Relaxed structures: SrHf5

Films of SrHf5 with (110) faces were cut to different thicknesses. Each has the bulk's composition, and bare surfaces. The in-plane lattice was held at the bulk's, and all atoms relaxed.

SrHf5 (P2/m), relaxed in PBEsol (GPAW):
{"group": "P2/m", "cell": {"a": 5.972, "b": 3.15, "c": 7.758, "beta": 95.1}, "sites": [["Hf", "1a", 0, 0, 0], ["Hf", "2m", 0.3003, 0, 0.3659], ["Hf", "2n", 0.1321, 0.5, 0.6715], ["Sr", "1e", 0.5, 0.5, 0]]}

The (110) surface of SrHf5 (P2/m), 5.6 Å film, relaxed in r2SCAN (VASP):
12
Lattice="7.8064 -0.0697 0 -0.5987 6.8805 0 0 0 17.8214" pbc="T T F"
Sr 0.055 5.334 6.102
Hf 5.57 2.558 7.561
Hf 3.277 0.688 7.695
Hf 2.703 3.543 7.792
Hf 5.136 5.601 8.265
Hf 0.246 0.821 8.558
Hf -0.286 3.692 9.264
Hf 2.032 5.722 9.556
Hf 5.063 0.9 10.029
Hf 4.49 3.755 10.127
Hf 2.197 1.885 10.261
Sr 7.113 5.989 11.719

The (110) surface of SrHf5 (P2/m), 5.6 Å film, relaxed in PBEsol (GPAW):
12
Lattice="7.7581 0.0025 0 -0.5326 6.7304 0 0 0 17.8214" pbc="T T F"
Sr 0.038 5.269 6.018
Hf 5.562 2.494 7.551
Hf 3.176 0.693 7.734
Hf 2.721 3.569 7.789
Hf 5.072 5.557 8.132
Hf 0.205 0.712 8.662
Hf -0.203 3.705 9.16
Hf 2.155 5.593 9.69
Hf 5.038 0.85 10.032
Hf 4.583 3.727 10.087
Hf 2.197 1.926 10.27
Sr 7.188 5.881 11.803

The (110) surface of SrHf5 (P2/m), 8.3 Å film, relaxed in r2SCAN (VASP):
18
Lattice="7.8064 -0.0697 0 -0.5987 6.8805 0 0 0 20.5978" pbc="T T F"
Sr -0.084 4.94 6.448
Hf 3.422 0.631 7.211
Hf 3.261 3.56 7.478
Hf 0.829 1.729 7.817
Hf 5.691 2.226 8.295
Hf 4.965 5.915 8.292
Hf 2.433 5.453 9.626
Hf 2.934 1.831 9.912
Hf -0.026 3.008 10.299
Sr -0.326 6.449 10.299
Hf 4.819 4.116 10.685
Hf 5.32 0.494 10.971
Hf 2.789 0.032 12.306
Hf 2.063 3.721 12.303
Hf 6.925 4.217 12.781
Hf 4.492 2.386 13.12
Hf 4.331 5.316 13.387
Sr 0.031 1.076 14.15

The (110) surface of SrHf5 (P2/m), 8.3 Å film, relaxed in PBEsol (GPAW):
18
Lattice="7.7581 0.0025 0 -0.5326 6.7304 0 0 0 20.5978" pbc="T T F"
Sr -0.14 4.886 6.513
Hf 3.368 0.486 7.193
Hf 3.194 3.472 7.239
Hf 0.782 1.718 7.752
Hf 5.602 2.325 8.358
Hf 4.933 5.802 8.414
Hf 2.404 5.102 9.558
Hf 2.917 1.836 9.756
Hf 0.001 2.945 10.299
Sr -0.265 6.31 10.299
Hf 4.843 4.056 10.842
Hf 5.356 0.79 11.04
Hf 2.827 0.09 12.184
Hf 2.158 3.567 12.239
Hf 6.978 4.174 12.846
Hf 4.566 2.42 13.359
Hf 4.392 5.406 13.405
Sr 0.141 1.004 14.085

The (110) surface of SrHf5 (P2/m), 11.1 Å film, relaxed in r2SCAN (VASP):
24
Lattice="7.8064 -0.0697 0 -0.5987 6.8805 0 0 0 23.3741" pbc="T T F"
Sr 6.787 5.201 6.241
Hf 2.787 0.098 7.082
Hf 3.217 3.686 7.108
Hf 0.741 2.275 7.692
Hf 5.528 2.577 8.524
Hf 4.286 6.296 8.727
Hf 2.883 1.593 9.522
Hf 2.18 4.487 9.576
Sr -0.425 6.446 9.764
Hf -0.1 2.859 10.543
Hf 4.972 4.327 10.958
Hf 5.167 1.317 11.321
Hf 2.573 6.134 12.053
Hf 2.768 3.124 12.416
Hf 0.034 4.662 12.831
Sr 0.359 1.074 13.61
Hf 5.56 2.964 13.798
Hf 4.857 5.858 13.852
Hf 3.455 1.155 14.647
Hf 2.212 4.874 14.85
Hf 7 5.176 15.682
Hf 5.552 0.472 16.292
Hf 4.523 3.765 16.266
Sr 0.953 2.25 17.133

The (110) surface of SrHf5 (P2/m), 11.1 Å film, relaxed in PBEsol (GPAW):
24
Lattice="7.7581 0.0025 0 -0.5326 6.7304 0 0 0 23.3741" pbc="T T F"
Sr 6.898 5.136 6.197
Hf 3.277 3.593 7.047
Hf 2.257 6.68 7.108
Hf 0.786 2.254 7.728
Hf 5.572 2.666 8.567
Hf 4.471 6.117 8.639
Hf 2.966 1.553 9.464
Hf 2.296 4.461 9.534
Sr -0.313 6.293 9.771
Hf -0.017 2.801 10.544
Hf 5.017 4.311 11.044
Hf 5.214 1.277 11.29
Hf 2.547 6.088 12.084
Hf 2.743 3.054 12.33
Hf 0.019 4.561 12.83
Sr 0.316 1.069 13.603
Hf 5.464 2.903 13.84
Hf 4.795 5.811 13.91
Hf 3.29 1.247 14.735
Hf 2.189 4.698 14.807
Hf 6.975 5.11 15.646
Hf 5.503 0.684 16.266
Hf 4.484 3.771 16.327
Sr 0.863 2.229 17.177
